Relaxed structures: Hf2ZrTiO8

Hydrostatic pressure was applied to Hf2ZrTiO8. The atoms and the lattice relaxed at each pressure.

Hf2ZrTiO8 (Cm), at 2 GPa, relaxed in r2SCAN (VASP):
{"group": "Cm", "cell": {"a": 10.984, "b": 3.941, "c": 7.851, "beta": 110.72}, "sites": [["Hf", "2a", 0.0013, 0, 0.9975], ["Hf", "2a", 0.2437, 0.5, 0.6208], ["O", "2a", 0.0377, 0.5, 0.519], ["O", "2a", 0.0459, 0.5, 0.0221], ["O", "2a", 0.1925, 0, 0.5974], ["O", "2a", 0.2048, 0, 0.1017], ["O", "2a", 0.2991, 0.5, 0.8961], ["O", "2a", 0.3029, 0.5, 0.4052], ["O", "2a", 0.4564, 0.5, 0.7203], ["O", "2a", 0.4619, 0.5, 0.2376], ["Ti", "2a", 0.4989, 0.5, 0.5019], ["Zr", "2a", 0.2549, 0.5, 0.1304]]}

Hf2ZrTiO8 (Cm), at 2 GPa, relaxed in PBEsol (Quantum ESPRESSO):
{"group": "Cm", "cell": {"a": 10.974, "b": 3.937, "c": 7.845, "beta": 110.75}, "sites": [["Hf", "2a", 0.0019, 0, 0.9979], ["Hf", "2a", 0.2431, 0.5, 0.6203], ["O", "2a", 0.0363, 0.5, 0.5183], ["O", "2a", 0.0475, 0.5, 0.0233], ["O", "2a", 0.1911, 0, 0.5968], ["O", "2a", 0.2063, 0, 0.1021], ["O", "2a", 0.2991, 0.5, 0.8967], ["O", "2a", 0.3028, 0.5, 0.4045], ["O", "2a", 0.4561, 0.5, 0.7196], ["O", "2a", 0.4619, 0.5, 0.2382], ["Ti", "2a", 0.4983, 0.5, 0.5016], ["Zr", "2a", 0.2556, 0.5, 0.1307]]}

Hf2ZrTiO8 (Cm), at 4 GPa, relaxed in r2SCAN (VASP):
{"group": "Cm", "cell": {"a": 10.929, "b": 3.931, "c": 7.835, "beta": 110.78}, "sites": [["Hf", "2a", 0.0013, 0, 0.9973], ["Hf", "2a", 0.2437, 0.5, 0.6208], ["O", "2a", 0.0369, 0.5, 0.5186], ["O", "2a", 0.0454, 0.5, 0.0221], ["O", "2a", 0.1929, 0, 0.5977], ["O", "2a", 0.2054, 0, 0.1017], ["O", "2a", 0.2985, 0.5, 0.8959], ["O", "2a", 0.3025, 0.5, 0.405], ["O", "2a", 0.4568, 0.5, 0.7205], ["O", "2a", 0.4627, 0.5, 0.238], ["Ti", "2a", 0.4988, 0.5, 0.5018], ["Zr", "2a", 0.2551, 0.5, 0.1305]]}

Hf2ZrTiO8 (Cm), at 4 GPa, relaxed in PBEsol (Quantum ESPRESSO):
{"group": "Cm", "cell": {"a": 10.912, "b": 3.928, "c": 7.828, "beta": 110.8}, "sites": [["Hf", "2a", 0.0019, 0, 0.9977], ["Hf", "2a", 0.243, 0.5, 0.6204], ["O", "2a", 0.0353, 0.5, 0.5178], ["O", "2a", 0.047, 0.5, 0.0232], ["O", "2a", 0.1916, 0, 0.5973], ["O", "2a", 0.207, 0, 0.1021], ["O", "2a", 0.2984, 0.5, 0.8964], ["O", "2a", 0.3024, 0.5, 0.4044], ["O", "2a", 0.4566, 0.5, 0.7198], ["O", "2a", 0.4628, 0.5, 0.2386], ["Ti", "2a", 0.4982, 0.5, 0.5014], ["Zr", "2a", 0.2557, 0.5, 0.1309]]}

Hf2ZrTiO8 (Cm), at 8 GPa, relaxed in r2SCAN (VASP):
{"group": "Cm", "cell": {"a": 10.812, "b": 3.915, "c": 7.807, "beta": 110.87}, "sites": [["Hf", "2a", 0.0013, 0, 0.997], ["Hf", "2a", 0.2435, 0.5, 0.6209], ["O", "2a", 0.0352, 0.5, 0.5176], ["O", "2a", 0.0445, 0.5, 0.0221], ["O", "2a", 0.1938, 0, 0.5986], ["O", "2a", 0.2068, 0, 0.1015], ["O", "2a", 0.2973, 0.5, 0.8955], ["O", "2a", 0.3016, 0.5, 0.4046], ["O", "2a", 0.4577, 0.5, 0.721], ["O", "2a", 0.4644, 0.5, 0.2388], ["Ti", "2a", 0.4987, 0.5, 0.5015], ["Zr", "2a", 0.2553, 0.5, 0.1309]]}

Hf2ZrTiO8 (Cm), at 8 GPa, relaxed in PBEsol (Quantum ESPRESSO):
{"group": "Cm", "cell": {"a": 10.788, "b": 3.913, "c": 7.8, "beta": 110.91}, "sites": [["Hf", "2a", 0.0019, 0, 0.9973], ["Hf", "2a", 0.2428, 0.5, 0.6206], ["O", "2a", 0.0334, 0.5, 0.5167], ["O", "2a", 0.046, 0.5, 0.0235], ["O", "2a", 0.1926, 0, 0.5983], ["O", "2a", 0.2085, 0, 0.1017], ["O", "2a", 0.2971, 0.5, 0.8959], ["O", "2a", 0.3013, 0.5, 0.4039], ["O", "2a", 0.4575, 0.5, 0.7203], ["O", "2a", 0.4647, 0.5, 0.2395], ["Ti", "2a", 0.4982, 0.5, 0.501], ["Zr", "2a", 0.2561, 0.5, 0.1312]]}
